Relaxed structures: MgZn3O4

In MgZn3O4, a fraction x of the Mg atoms was replaced by Cd. Every composition used one cell of 16 atoms with 2 of these sites, and the atoms and the lattice relaxed.

MgZn3O4 (Pm), relaxed in r2SCAN (VASP):
{"group": "Pm", "cell": {"a": 5.618, "b": 3.251, "c": 10.384, "beta": 90.09}, "sites": [["Mg", "1b", 0.1707, 0.5, 0.999], ["Mg", "1b", 0.8318, 0.5, 0.2486], ["O", "1a", 0.3318, 0, 0.9412], ["O", "1a", 0.3324, 0, 0.4406], ["O", "1a", 0.6677, 0, 0.6907], ["O", "1a", 0.6683, 0, 0.1914], ["O", "1b", 0.1638, 0.5, 0.1888], ["O", "1b", 0.1666, 0.5, 0.6913], ["O", "1b", 0.8324, 0.5, 0.4384], ["O", "1b", 0.8365, 0.5, 0.9425], ["Zn", "1a", 0.3332, 0, 0.2488], ["Zn", "1a", 0.3345, 0, 0.7499], ["Zn", "1a", 0.6652, 0, 0.9996], ["Zn", "1a", 0.6674, 0, 0.4996], ["Zn", "1b", 0.1651, 0.5, 0.4997], ["Zn", "1b", 0.8327, 0.5, 0.751]]}

MgZn3O4 (Pm), relaxed in AM05 (SIESTA):
{"group": "Pm", "cell": {"a": 5.645, "b": 3.277, "c": 10.369, "beta": 90.11}, "sites": [["Mg", "1b", 0.1725, 0.5, 0.9975], ["Mg", "1b", 0.8304, 0.5, 0.248], ["O", "1a", 0.3323, 0, 0.4416], ["O", "1a", 0.3339, 0, 0.9399], ["O", "1a", 0.6659, 0, 0.1908], ["O", "1a", 0.6684, 0, 0.6915], ["O", "1b", 0.1654, 0.5, 0.1897], ["O", "1b", 0.1663, 0.5, 0.6923], ["O", "1b", 0.8322, 0.5, 0.4403], ["O", "1b", 0.835, 0.5, 0.9429], ["Zn", "1a", 0.3323, 0, 0.2487], ["Zn", "1a", 0.3349, 0, 0.7486], ["Zn", "1a", 0.6654, 0, 0.9986], ["Zn", "1a", 0.6678, 0, 0.5], ["Zn", "1b", 0.1656, 0.5, 0.5], ["Zn", "1b", 0.8316, 0.5, 0.751]]}

MgCdZn6O8 (Pm), relaxed in PBE (VASP):
{"group": "Pm", "cell": {"a": 5.774, "b": 3.325, "c": 10.754, "beta": 90.07}, "sites": [["Cd", "1b", 0.8337, 0.5, 0.2537], ["Mg", "1b", 0.1732, 0.5, 0.9956], ["O", "1a", 0.3288, 0, 0.9368], ["O", "1a", 0.3334, 0, 0.4395], ["O", "1a", 0.6421, 0, 0.174], ["O", "1a", 0.665, 0, 0.696], ["O", "1b", 0.1686, 0.5, 0.6913], ["O", "1b", 0.1877, 0.5, 0.1816], ["O", "1b", 0.8322, 0.5, 0.4598], ["O", "1b", 0.8407, 0.5, 0.9383], ["Zn", "1a", 0.3318, 0, 0.2491], ["Zn", "1a", 0.3322, 0, 0.7516], ["Zn", "1a", 0.6604, 0, 0.5096], ["Zn", "1a", 0.6637, 0, 0.9893], ["Zn", "1b", 0.171, 0.5, 0.5042], ["Zn", "1b", 0.8355, 0.5, 0.7507]]}

MgCdZn6O8 (Pm), relaxed in AM05 (SIESTA):
{"group": "Pm", "cell": {"a": 5.723, "b": 3.299, "c": 10.572, "beta": 90.07}, "sites": [["Cd", "1b", 0.8313, 0.5, 0.2528], ["Mg", "1b", 0.1736, 0.5, 0.9954], ["O", "1a", 0.3309, 0, 0.936], ["O", "1a", 0.3345, 0, 0.4414], ["O", "1a", 0.6408, 0, 0.1742], ["O", "1a", 0.6654, 0, 0.6963], ["O", "1b", 0.1685, 0.5, 0.6918], ["O", "1b", 0.1867, 0.5, 0.1847], ["O", "1b", 0.8331, 0.5, 0.4603], ["O", "1b", 0.8385, 0.5, 0.9379], ["Zn", "1a", 0.3316, 0, 0.2507], ["Zn", "1a", 0.3326, 0, 0.7499], ["Zn", "1a", 0.6617, 0, 0.5091], ["Zn", "1a", 0.6637, 0, 0.9878], ["Zn", "1b", 0.172, 0.5, 0.5037], ["Zn", "1b", 0.835, 0.5, 0.7491]]}

CdZn3O4 (Pm), relaxed in r2SCAN (VASP):
{"group": "Pm", "cell": {"a": 5.768, "b": 3.316, "c": 10.802, "beta": 90.36}, "sites": [["Cd", "1b", 0.1693, 0.5, 0.9954], ["Cd", "1b", 0.8161, 0.5, 0.7448], ["O", "1a", 0.3428, 0, 0.554], ["O", "1a", 0.3509, 0, 0.0795], ["O", "1a", 0.633, 0, 0.8297], ["O", "1a", 0.6706, 0, 0.3081], ["O", "1b", 0.1675, 0.5, 0.3128], ["O", "1b", 0.1835, 0.5, 0.7918], ["O", "1b", 0.817, 0.5, 0.0694], ["O", "1b", 0.8369, 0.5, 0.5416], ["Zn", "1a", 0.335, 0, 0.259], ["Zn", "1a", 0.3357, 0, 0.7392], ["Zn", "1a", 0.6628, 0, 0.0134], ["Zn", "1a", 0.6696, 0, 0.4897], ["Zn", "1b", 0.1733, 0.5, 0.4969], ["Zn", "1b", 0.8358, 0.5, 0.2535]]}

CdZn3O4 (Pm), relaxed in PBE (VASP):
{"group": "Pm", "cell": {"a": 5.855, "b": 3.362, "c": 10.943, "beta": 90.32}, "sites": [["Cd", "1b", 0.1678, 0.5, 0.9969], ["Cd", "1b", 0.8213, 0.5, 0.7451], ["O", "1a", 0.3409, 0, 0.5541], ["O", "1a", 0.3508, 0, 0.0786], ["O", "1a", 0.6372, 0, 0.8277], ["O", "1a", 0.6693, 0, 0.3086], ["O", "1b", 0.1664, 0.5, 0.3122], ["O", "1b", 0.1862, 0.5, 0.7936], ["O", "1b", 0.8158, 0.5, 0.069], ["O", "1b", 0.8359, 0.5, 0.542], ["Zn", "1a", 0.3346, 0, 0.2586], ["Zn", "1a", 0.3379, 0, 0.7398], ["Zn", "1a", 0.6617, 0, 0.0118], ["Zn", "1a", 0.6683, 0, 0.4906], ["Zn", "1b", 0.1717, 0.5, 0.4966], ["Zn", "1b", 0.8342, 0.5, 0.2536]]}

CdZn3O4 (Pm), relaxed in AM05 (SIESTA):
{"group": "Pm", "cell": {"a": 5.79, "b": 3.325, "c": 10.756, "beta": 90.16}, "sites": [["Cd", "1b", 0.1705, 0.5, 0.9965], ["Cd", "1b", 0.8177, 0.5, 0.7456], ["O", "1a", 0.3414, 0, 0.5531], ["O", "1a", 0.3509, 0, 0.0786], ["O", "1a", 0.6342, 0, 0.8281], ["O", "1a", 0.6702, 0, 0.3074], ["O", "1b", 0.1672, 0.5, 0.3125], ["O", "1b", 0.1827, 0.5, 0.7923], ["O", "1b", 0.8186, 0.5, 0.0686], ["O", "1b", 0.8355, 0.5, 0.5417], ["Zn", "1a", 0.335, 0, 0.2598], ["Zn", "1a", 0.336, 0, 0.7393], ["Zn", "1a", 0.6634, 0, 0.0132], ["Zn", "1a", 0.6686, 0, 0.4903], ["Zn", "1b", 0.1719, 0.5, 0.4975], ["Zn", "1b", 0.8362, 0.5, 0.2543]]}
